Crystal record: FeSiO3 (Pmma)

FeSiO3 was built from CuSiO3 (Pmma) by replacing Cu by Zn, then replacing Zn by Fe.

How was it computed?
VASP relaxed the cell in r2SCAN+rVV10, with PBE PAW potentials (O, Si, Fe), a 520 eV cutoff, Gaussian smearing of 0.1 eV. That geometry also served for the hybrid HSE06 (VASP). A copy was also relaxed with rev-vdW-DF2 (VASP).

Computing times, on virtual CPUs of a shared Intel Xeon server
Method | k-points | One run
r2SCAN+rVV10 (VASP) | 4×11×7 | not given
rev-vdW-DF2 (VASP) | 4×11×7 | not given
r2SCAN (VASP) | 4×11×7 | not given
HSE06 (VASP) | 2×6×4 | not given
PBEsol+DMFT (w2dynamics) | 12×8×4 | 11 min on 8 CPUs
One run is the wall time to compute the 10-atom cell from scratch, at fixed geometry with those k-points, plus any analysis of its bands, orbitals and charges, which differs between methods. DMFT's k-points and times are for primitive cells, which can have fewer atoms, and one run covers its bands and all the iterations of its loop.

Bulk FeSiO3 was computed with parallel spins. At its relaxed geometry under rev-vdW-DF2, one antiparallel start ends about 25 meV per magnetic atom higher, and no other order was tried.

Where are the atoms?
The crystal is orthorhombic (Pmma). Its primitive cell in fractional coordinates:
a, b, c = 9.932, 2.883, 4.24 Å; α, β, γ = 90°, 90°, 90°
O 0.25 0 0.5818
O 0.75 0 0.4182
O 0.1135 0.5 0.1743
O 0.8865 0.5 0.8257
O 0.3865 0.5 0.1743
O 0.6135 0.5 0.8257
Si 0.25 0.5 0.3843
Si 0.75 0.5 0.6157
Fe 0 0 0
Fe 0.5 0 0

What does the calculation predict?
Property | Method and value
Band gap (eV) | r2SCAN+rVV10 gives 0.45, HSE06 gives 3.13, rev-vdW-DF2 gives 0.00
Formation energy (eV/atom) | r2SCAN+rVV10 gives −2.294, rev-vdW-DF2 gives −2.040
Spin moment per atom (μB) | r2SCAN+rVV10 gives 0.80, HSE06 gives 0.80, rev-vdW-DF2 gives 0.80
Volume per atom (Å³) | r2SCAN+rVV10 gives 12.14, rev-vdW-DF2 gives 12.38

In r2SCAN+rVV10 the valence edge is mainly Fe d; the conduction edge is mainly Fe d. The Bethe-Salpeter method HSE06+BSE in the program VASP has no result, as its attraction between an electron and a hole came out nearly as large as the gap, or larger. Dynamical mean-field theory (PBEsol+DMFT in w2dynamics; U = 7.2 eV and J = 0.82 eV on Fe d; a static U of 8 eV on O p) describes the paramagnet at 600 K. Such results depend on U and J, and a gap is typically 0.6 eV off. The paramagnet is an insulator, whose gap is set by a wide band with few states. It has a gap of about 3.2 eV and unscreened d moments of up to 3.9 μB.

What has been measured?
A sample of this composition has been made, with a cell that fits Pbca (Hugh-Jones, 1997).